Computed properties of ScLiSTe (R-3m)

ScLiSTe was built from YCuSTe (R-3m) by replacing Cu by Li, then replacing Y by Sc.

Our DFT code relaxed the cell in r2SCAN, with our DFT code's soft PAW datasets, plane waves to 500 eV, Gaussian smearing of 0.02 eV. That geometry also served for the hybrid HSE06 (our DFT code). A copy was also relaxed with PBEsol (our DFT code) and the machine-learned potential PET-OMat-S.

Computing times, on virtual CPUs of a shared AMD EPYC server
Method | k-points | One run
r2SCAN (our DFT code) | 7×7×7 | 48 s on 1 CPU
PBEsol (our DFT code) | 7×7×7 | 29 s on 1 CPU
TASK (VASP) | 7×7×7 | not given
PBE0-1/3 (VASP) | 4×4×4 | not given
HSE06 (our DFT code) | 4×4×4 | 65 s on 2 CPUs
PET-OMat-S | n/a | under 1 s on 1 CPU
One run is the wall time to compute the 8-atom cell from scratch, at fixed geometry with those k-points, plus any analysis of its bands, orbitals and charges, which differs between methods.

Spin-orbit coupling is left out of the properties listed below, though the crystal holds Te. The formation energy's elemental references include the S8 molecule.

Band gap (eV): r2SCAN gives 1.58, HSE06 gives 2.21, PBEsol gives 1.30
Formation energy (eV/atom): r2SCAN gives −1.584, PBEsol gives −1.396, PET-OMat-S gives −1.363
Volume per atom (Å³): r2SCAN gives 22.54, PBEsol gives 21.76, PET-OMat-S gives 22.65
Mean static permittivity: r2SCAN gives 15.9, PBEsol gives 16.3
Bulk modulus (GPa): PBEsol gives 53, PET-OMat-S gives 47
Harmonic-mean electron mass (m_e): r2SCAN gives 1.998, PBEsol gives 1.926

In r2SCAN the gap is indirect; the valence edge is mainly Te p and S p; the conduction edge is mainly Sc d. PBE0-1/3 typically makes a semiconductor's gap 1.1 eV too wide. The hybrid PBE0-1/3 in the program VASP disagrees on the band gap, giving 3.44 eV. mBJ in the program VASP has no result, as it failed a test of convergence.

At 0 K, r2SCAN finds no imaginary vibration at the zone centre.

Trigonal, R-3m (No. 166, hexagonal axes), with a = 4.333 Å, c = 33.271 Å
S 6c (0, 0, 0.1962)
Li 6c (0, 0, 0.3062)
Sc 6c (0, 0, 0.1173)
Te 6c (0, 0, 0.3914)

Li has 4 Te at 2.71 to 2.83 Å; Sc has 4 S at 2.59 to 2.62 and 3 Te at 3.18 Å.